Crystal record: Ti3Mo3IrCu (R3)

The starting structure is that of Mo3Pt (Pm-3n), with Pt replaced by equal parts of Ir and Cu and half of the Mo replaced by Ti in one ordered arrangement.

How was it computed?
The geometry is from r2SCAN (500 eV cutoff) under symmetry constraints. Values from the hybrid HSE06 follow a separate relaxation.

Computing times, on virtual CPUs of a shared AMD EPYC server
Method | k-points | One run
r2SCAN | 8×8×8 | 1.7 min on 1 CPU
r2SCAN+SOC | 8×8×8 | 2.6 min on 2 CPUs
HSE06 | 7×7×7 | 1.8 min on 6 CPUs
HSE12 | 7×7×7 | 1.9 min on 6 CPUs
One run is the wall time to compute the 8-atom cell from scratch, at fixed geometry with those k-points, plus any analysis of its bands, orbitals and charges, which differs between methods.

The resistivity is only the part that phonons cause in a perfect, ordered crystal, by the Boltzmann equation with harmonic phonons and no thermal expansion. In tests, half of 74 compounds measured 1.1 to 2 times r2SCAN's value, or 1.2 to 2.1 times PBEsol's, in part from their defects. A quarter measured more, carbides often several times as much, and a few about a third less than was computed. Spin-orbit coupling is left out, and can matter with Ir: in tests with Ta, W, Re, Ir and Pt, leaving it out put the resistivity 4 to 36% low. With a mean free path under about 3 nm a real metal's resistivity begins to saturate. That is left out, and may be why PBEsol puts titanium's and vanadium's about 25% high. Vanadium's is 60% high in r2SCAN, which makes its coupling too strong. The mean over directions is the inverse of the mean conductivity, and is near a polycrystal's value. HSE06 tends to make a metal's bands too wide and its moments too large, so a GGA is often nearer to measurement.

What does the calculation predict?
Formation energy (eV/atom): r2SCAN gives −0.282, HSE06 gives −0.251
Volume per atom (Å³): r2SCAN gives 15.08, HSE06 gives 14.95
Resistivity from phonons at 300 K (mean over directions), in μΩ cm: r2SCAN gives 92.2

It has no band gap in r2SCAN, and the states at the Fermi level are mainly Mo d and Ti d. It has none in HSE06 or HSE12 either.

What is known of its stability?
At 0 K, r2SCAN finds no imaginary vibration in a supercell of 216 atoms.

Where are the atoms?
The crystal is trigonal (R3). Its primitive cell in POSCAR format:
Ti3Mo3IrCu
1.0
3.4848 2.0119 2.8677
-3.4848 2.0119 2.8677
0 -4.0239 2.8677
Ti Cu Mo Ir
3 1 3 1
Direct
0.0046 0.7484 0.4982
0.4982 0.0046 0.7484
0.7484 0.4982 0.0046
0.5045 0.5045 0.5045
0.0087 0.2446 0.4997
0.4997 0.0087 0.2446
0.2446 0.4997 0.0087
0.9912 0.9912 0.9912